Mn2Fe2Pt11Ge5 (R-3m)

The starting structure is that of Mn4Co11Ge5 (R-3m), with the Mn on one of its sites replaced by Fe, and Co replaced by Pt.

Method
VASP relaxed the atoms and the lattice in PBE, with PBE PAW potentials (Mn_pv, Fe_pv, Ge_d, Pt), a 520 eV cutoff, Gaussian smearing of 0.1 eV and 7×7×7 k-points along the computed cell's own vectors. The spins are collinear and spin–orbit coupling is left out, so no moment has an orbital part. An atom's moment is the part within a sphere round it, so the atoms' moments needn't add up to the cell's. In a test, such moments on V to Ni lay typically 0.2 to 0.4 μB from measured ordered moments. In a test, a search of spin orders like the one below ended with antiparallel spins for three in four known antiferromagnets, and with parallel ones for seven in eight ferromagnets.

Computing times, on virtual CPUs of a shared Intel Xeon server
Method | k-points | Work | Runs | Total CPU time
PBE (VASP) | 7×7×7 | 1 cell of 20 atoms, relaxed | 6 | 13 h
A total includes any relaxation, mostly from another method's geometry, and further runs for band edges, spin states, other properties or references, whose cells and meshes can differ.

A machine-learned potential finds that the relaxed structure, once disturbed, distorts and gains about 102 meV per atom or more. The PBE formation energy is against the pure elements, each relaxed by the same method, and has no fitted corrections. In a test on known compounds, such values lay typically 0.05 eV per atom from measured enthalpies, and over 0.18 in one case of ten. It doesn't show whether the crystal is stable against other compounds.

Structure
The crystal is trigonal, R-3m (No. 166, hexagonal axes), with a = 4.388 Å, c = 55.282 Å. These and the sites are of the conventional cell, and the computed one has 20 atoms.

Element | Site | Position | Spin moment in PBE (μB)
Mn | 6c | 0, 0, 0.4032 | 3.72
Fe | 6c | 0, 0, 0.2020 | 3.04
Ge | 6c | 0, 0, 0.1015 | 0.01
Ge | 3b | 0, 0, 1/2 | 0.01
Ge | 6c | 0, 0, 0.3023 | 0.00
Pt | 6c | 0, 0, 0.2518 | 0.11
Pt | 6c | 0, 0, 0.4529 | 0.12
Pt | 6c | 0, 0, 0.1535 | 0.05
Pt | 6c | 0, 0, 0.3561 | 0.04
Pt | 6c | 0, 0, 0.0537 | 0.13
Pt | 3a | 0, 0, 0 | 0.02

Results
Net spin moment of the 20-atom cell: PBE gives 14.94 μB
Formation energy: PBE gives −0.183 eV/atom
Volume: PBE gives 15.36 Å³ per atom

In PBE the state given has parallel spins, and no gap or one of under 0.1 eV. Its spins started with sizes of 4 μB on Mn and 3 μB on Fe. The crystal was first relaxed from a start with parallel spins, and two other patterns of signs were then tried at that geometry. The first state is the one given. The nearest other had antiparallel spins that cancel, and lay 2 meV per atom of Fe or Mn above it. So small a difference leaves the true order open. The relaxation kept the symmetry of the atoms and their starting spins. Any distortions of under 0.02 Å were then averaged out.